Relaxed structures: InAl5As6

In InAl5As6, one In atom in 4 was replaced by Mg, Ga or Cd. All runs used one cell of 48 atoms, in which the atoms and the lattice relaxed.

InAl5As6 (C2), relaxed in HISS:
{"group": "C2", "cell": {"a": 12.789, "b": 5.724, "c": 8.093, "beta": 108.41}, "sites": [["Al", "2a", 0, 0.3321, 0], ["Al", "4c", 0.1669, 0.8336, 0.3299], ["Al", "4c", 0.1685, 0.833, 0.8377], ["As", "4c", 0.0011, 0.0707, 0.7615], ["As", "4c", 0.1666, 0.5805, 0.0826], ["As", "4c", 0.1747, 0.5988, 0.5878], ["In", "2b", 0, 0.3345, 0.5]]}

Mg substituting for In in InAl5As6 (C2), 1 in 4, relaxed in r2SCAN:
{"group": "C2", "cell": {"a": 16.192, "b": 11.504, "c": 12.834, "beta": 108.34}, "sites": [["Al", "4c", 0.0832, 0.5842, 0.3326], ["Al", "4c", 0.0847, 0.8309, 0.8314], ["Al", "4c", 0.0852, 0.3331, 0.833], ["Al", "4c", 0.0862, 0.0823, 0.3352], ["Al", "4c", 0.1674, 0.5844, 0.6694], ["Al", "4c", 0.1686, 0.8336, 0.1688], ["Al", "4c", 0.1693, 0.0826, 0.6668], ["Al", "4c", 0.1694, 0.3334, 0.1687], ["Al", "4c", 0.2484, 0.8349, 0.5001], ["Al", "4c", 0.2499, 0.5835, 0.0004], ["As", "4c", 0.0434, 0.7024, 0.6725], ["As", "4c", 0.0437, 0.9506, 0.1755], ["As", "4c", 0.0441, 0.2002, 0.6751], ["As", "4c", 0.0443, 0.4499, 0.1752], ["As", "4c", 0.1289, 0.9643, 0.5014], ["As", "4c", 0.131, 0.7152, 0.0015], ["As", "4c", 0.1311, 0.2149, 0.0012], ["As", "4c", 0.1313, 0.4658, 0.5013], ["As", "4c", 0.2082, 0.7102, 0.3335], ["As", "4c", 0.2082, 0.9599, 0.833], ["As", "4c", 0.2091, 0.4596, 0.8337], ["As", "4c", 0.2092, 0.2101, 0.3334], ["In", "2a", 0, 0.082, 0], ["In", "2a", 0, 0.5823, 0], ["In", "2b", 0, 0.3324, 0.5], ["Mg", "2b", 0, 0.8315, 0.5]]}

Mg substituting for In in InAl5As6 (C2), 1 in 4, relaxed in PBEsol:
{"group": "C2", "cell": {"a": 16.167, "b": 11.493, "c": 12.821, "beta": 108.34}, "sites": [["Al", "4c", 0.0832, 0.584, 0.3324], ["Al", "4c", 0.0848, 0.8308, 0.8315], ["Al", "4c", 0.0852, 0.3331, 0.8329], ["Al", "4c", 0.0864, 0.0826, 0.3352], ["Al", "4c", 0.1675, 0.5841, 0.6694], ["Al", "4c", 0.1684, 0.8336, 0.1688], ["Al", "4c", 0.1694, 0.0828, 0.6667], ["Al", "4c", 0.1696, 0.3334, 0.1686], ["Al", "4c", 0.2484, 0.8349, 0.5001], ["Al", "4c", 0.2498, 0.5833, 0.0004], ["As", "4c", 0.0433, 0.7025, 0.6723], ["As", "4c", 0.0435, 0.9509, 0.1754], ["As", "4c", 0.0441, 0.2003, 0.6747], ["As", "4c", 0.0443, 0.4499, 0.1749], ["As", "4c", 0.1287, 0.9643, 0.5013], ["As", "4c", 0.1309, 0.7151, 0.0016], ["As", "4c", 0.131, 0.2147, 0.0011], ["As", "4c", 0.1312, 0.4656, 0.5012], ["As", "4c", 0.208, 0.9601, 0.8329], ["As", "4c", 0.208, 0.7104, 0.3336], ["As", "4c", 0.2092, 0.4595, 0.8339], ["As", "4c", 0.2094, 0.2102, 0.3334], ["In", "2a", 0, 0.082, 0], ["In", "2a", 0, 0.5821, 0], ["In", "2b", 0, 0.3325, 0.5], ["Mg", "2b", 0, 0.8315, 0.5]]}

Ga substituting for In in InAl5As6 (C2), 1 in 4, relaxed in r2SCAN:
{"group": "C2", "cell": {"a": 16.197, "b": 11.456, "c": 12.805, "beta": 108.42}, "sites": [["Al", "4c", 0.0843, 0.0806, 0.3346], ["Al", "4c", 0.0845, 0.8333, 0.8301], ["Al", "4c", 0.0848, 0.5854, 0.3349], ["Al", "4c", 0.085, 0.3336, 0.8332], ["Al", "4c", 0.1674, 0.0811, 0.6673], ["Al", "4c", 0.1679, 0.5857, 0.6668], ["Al", "4c", 0.1683, 0.3337, 0.1698], ["Al", "4c", 0.17, 0.8335, 0.1686], ["Al", "4c", 0.2481, 0.833, 0.4996], ["Al", "4c", 0.25, 0.5843, 0.9997], ["As", "4c", 0.0418, 0.707, 0.6655], ["As", "4c", 0.0436, 0.4522, 0.1763], ["As", "4c", 0.044, 0.2, 0.6753], ["As", "4c", 0.0445, 0.9493, 0.1754], ["As", "4c", 0.1245, 0.9575, 0.5013], ["As", "4c", 0.1309, 0.2156, 0.0017], ["As", "4c", 0.131, 0.7159, 0.9996], ["As", "4c", 0.1324, 0.4646, 0.5013], ["As", "4c", 0.2077, 0.4615, 0.8322], ["As", "4c", 0.2078, 0.2084, 0.3344], ["As", "4c", 0.2091, 0.9596, 0.8335], ["As", "4c", 0.2098, 0.7083, 0.3336], ["Ga", "2b", 0, 0.8329, 0.5], ["In", "2a", 0, 0.0821, 0], ["In", "2a", 0, 0.5837, 0], ["In", "2b", 0, 0.333, 0.5]]}

Ga substituting for In in InAl5As6 (C2), 1 in 4, relaxed in PBEsol:
{"group": "C2", "cell": {"a": 16.179, "b": 11.443, "c": 12.792, "beta": 108.42}, "sites": [["Al", "4c", 0.0844, 0.0807, 0.3346], ["Al", "4c", 0.0846, 0.8333, 0.83], ["Al", "4c", 0.0848, 0.5855, 0.3348], ["Al", "4c", 0.0851, 0.3337, 0.8332], ["Al", "4c", 0.1674, 0.081, 0.6671], ["Al", "4c", 0.1678, 0.5857, 0.6667], ["Al", "4c", 0.1683, 0.3337, 0.1699], ["Al", "4c", 0.1701, 0.8335, 0.1686], ["Al", "4c", 0.2481, 0.833, 0.4995], ["Al", "4c", 0.25, 0.0841, 0.0003], ["As", "4c", 0.0417, 0.7072, 0.6652], ["As", "4c", 0.0435, 0.4524, 0.176], ["As", "4c", 0.044, 0.2002, 0.6751], ["As", "4c", 0.0445, 0.9494, 0.1751], ["As", "4c", 0.1243, 0.9573, 0.5012], ["As", "4c", 0.1307, 0.2154, 0.0017], ["As", "4c", 0.1309, 0.7158, 0.9995], ["As", "4c", 0.1322, 0.4644, 0.5011], ["As", "4c", 0.2076, 0.4616, 0.8323], ["As", "4c", 0.2078, 0.2084, 0.3345], ["As", "4c", 0.2091, 0.9596, 0.8336], ["As", "4c", 0.2098, 0.7083, 0.3336], ["Ga", "2b", 0, 0.833, 0.5], ["In", "2a", 0, 0.082, 0], ["In", "2a", 0, 0.5837, 0], ["In", "2b", 0, 0.333, 0.5]]}

Ga substituting for In in InAl5As6 (C2), 1 in 4, relaxed in HISS:
{"group": "C2", "cell": {"a": 16.139, "b": 11.413, "c": 12.756, "beta": 108.43}, "sites": [["Al", "4c", 0.0843, 0.0807, 0.3345], ["Al", "4c", 0.0845, 0.8333, 0.8302], ["Al", "4c", 0.0847, 0.5853, 0.3348], ["Al", "4c", 0.085, 0.3336, 0.8331], ["Al", "4c", 0.1674, 0.0811, 0.6672], ["Al", "4c", 0.1678, 0.5856, 0.6667], ["Al", "4c", 0.1682, 0.3337, 0.1697], ["Al", "4c", 0.1699, 0.8335, 0.1685], ["Al", "4c", 0.2482, 0.8331, 0.4996], ["Al", "4c", 0.25, 0.5842, 0.9997], ["As", "4c", 0.0417, 0.7073, 0.6653], ["As", "4c", 0.0435, 0.4526, 0.1757], ["As", "4c", 0.0439, 0.2005, 0.6747], ["As", "4c", 0.0443, 0.9499, 0.1748], ["As", "4c", 0.1243, 0.9573, 0.5012], ["As", "4c", 0.1305, 0.2151, 0.0016], ["As", "4c", 0.1307, 0.7155, 0.9995], ["As", "4c", 0.132, 0.4642, 0.5012], ["As", "4c", 0.2077, 0.4613, 0.8322], ["As", "4c", 0.2078, 0.2084, 0.3343], ["As", "4c", 0.209, 0.9595, 0.8334], ["As", "4c", 0.2097, 0.7083, 0.3335], ["Ga", "2b", 0, 0.833, 0.5], ["In", "2a", 0, 0.0823, 0], ["In", "2a", 0, 0.5837, 0], ["In", "2b", 0, 0.3331, 0.5]]}

Cd substituting for In in InAl5As6 (C2), 1 in 4, relaxed in r2SCAN:
{"group": "C2", "cell": {"a": 16.206, "b": 11.511, "c": 12.838, "beta": 108.35}, "sites": [["Al", "4c", 0.0837, 0.5836, 0.3325], ["Al", "4c", 0.0849, 0.8315, 0.8321], ["Al", "4c", 0.0852, 0.3331, 0.8331], ["Al", "4c", 0.0859, 0.0829, 0.3343], ["Al", "4c", 0.168, 0.5838, 0.6694], ["Al", "4c", 0.1684, 0.8337, 0.1686], ["Al", "4c", 0.1694, 0.3336, 0.1683], ["Al", "4c", 0.1695, 0.0832, 0.6677], ["Al", "4c", 0.2487, 0.8341, 0.5001], ["Al", "4c", 0.2498, 0.5838, 0.0003], ["As", "4c", 0.0437, 0.9505, 0.1755], ["As", "4c", 0.0441, 0.7005, 0.6749], ["As", "4c", 0.0442, 0.2003, 0.675], ["As", "4c", 0.0443, 0.4496, 0.175], ["As", "4c", 0.1307, 0.9662, 0.5014], ["As", "4c", 0.131, 0.7151, 0.0017], ["As", "4c", 0.1311, 0.2147, 0.0011], ["As", "4c", 0.1313, 0.4656, 0.5013], ["As", "4c", 0.2079, 0.7103, 0.3333], ["As", "4c", 0.2083, 0.9599, 0.8332], ["As", "4c", 0.2092, 0.4593, 0.834], ["As", "4c", 0.2092, 0.2102, 0.333], ["Cd", "2b", 0, 0.8316, 0.5], ["In", "2a", 0, 0.0822, 0], ["In", "2a", 0, 0.5823, 0], ["In", "2b", 0, 0.3324, 0.5]]}

Cd substituting for In in InAl5As6 (C2), 1 in 4, relaxed in PBEsol:
{"group": "C2", "cell": {"a": 16.18, "b": 11.496, "c": 12.822, "beta": 108.36}, "sites": [["Al", "4c", 0.0836, 0.5837, 0.3325], ["Al", "4c", 0.0849, 0.8314, 0.8319], ["Al", "4c", 0.0852, 0.3331, 0.833], ["Al", "4c", 0.086, 0.0829, 0.3344], ["Al", "4c", 0.168, 0.5838, 0.6694], ["Al", "4c", 0.1683, 0.8337, 0.1686], ["Al", "4c", 0.1694, 0.3336, 0.1683], ["Al", "4c", 0.1695, 0.0831, 0.6674], ["Al", "4c", 0.2486, 0.8341, 0.5002], ["Al", "4c", 0.2498, 0.5836, 0.0003], ["As", "4c", 0.0435, 0.9507, 0.1753], ["As", "4c", 0.0438, 0.7013, 0.6737], ["As", "4c", 0.0441, 0.2004, 0.6747], ["As", "4c", 0.0442, 0.4498, 0.1748], ["As", "4c", 0.1299, 0.9655, 0.5013], ["As", "4c", 0.1308, 0.7149, 0.0015], ["As", "4c", 0.1309, 0.2145, 0.001], ["As", "4c", 0.1312, 0.4655, 0.5012], ["As", "4c", 0.2079, 0.7104, 0.3334], ["As", "4c", 0.2082, 0.96, 0.8332], ["As", "4c", 0.2092, 0.4594, 0.834], ["As", "4c", 0.2093, 0.2102, 0.3331], ["Cd", "2b", 0, 0.8318, 0.5], ["In", "2a", 0, 0.0822, 0], ["In", "2a", 0, 0.5822, 0], ["In", "2b", 0, 0.3325, 0.5]]}
